Trigonal LiAsSTe from first principles

LiAsSTe was derived from CuSbSTe (P3m1; itself made from MgTe by substitution) by replacing Sb by As, then replacing Cu by Li.

PBEsol: plane-wave DFT (Quantum ESPRESSO), gave the structure
PET-OMAD-S+D3(BJ): machine-learned potential, relaxed for itself

Computing times, on virtual CPUs of a shared server
Method | k-points | One run
PBEsol (Quantum ESPRESSO) | 8×8×5 | 2.3 min on 1 CPU
PET-OMAD-S+D3(BJ) | n/a | under 1 s on 1 CPU
One run is the wall time to compute the 4-atom cell from scratch, at fixed geometry with those k-points, plus any analysis of its bands, orbitals and charges, which differs between methods.

A machine-learned potential finds that this structure, once disturbed, distorts and gains at least 68 meV per atom. Spin-orbit coupling is left out of the properties listed below, though the crystal holds Te. The formation energy's elemental references include the S8 molecule. In PBEsol, the conduction edge lies off the points of symmetry and was only roughly located, which at times puts the electron mass 10% or more off.

Band gap (eV): PBEsol gives 0.75
Formation energy (eV/atom): PBEsol gives −0.288, PET-OMAD-S+D3(BJ) gives −0.281
Volume per atom (Å³): PBEsol gives 25.54, PET-OMAD-S+D3(BJ) gives 24.11
Harmonic-mean electron mass (m_e): PBEsol gives 0.628
Harmonic-mean hole mass (m_e): PBEsol gives 0.22

In PBEsol the gap is indirect; the valence edge is mainly S p and As s; the conduction edge is mainly As p and S p.

At 0 K, PET-OMAD-S+D3(BJ) finds it unstable against strain.

The crystal is trigonal, P3m1 (No. 156), with a = 4.390 Å, c = 6.122 Å. Its sites are S 1c (2/3, 1/3, 0.895); Li 1c (2/3, 1/3, 0.500); As 1b (1/3, 2/3, 0.964); Te 1b (1/3, 2/3, 0.380). Li has 1 S at 2.42 and 3 Te at 2.64 Å.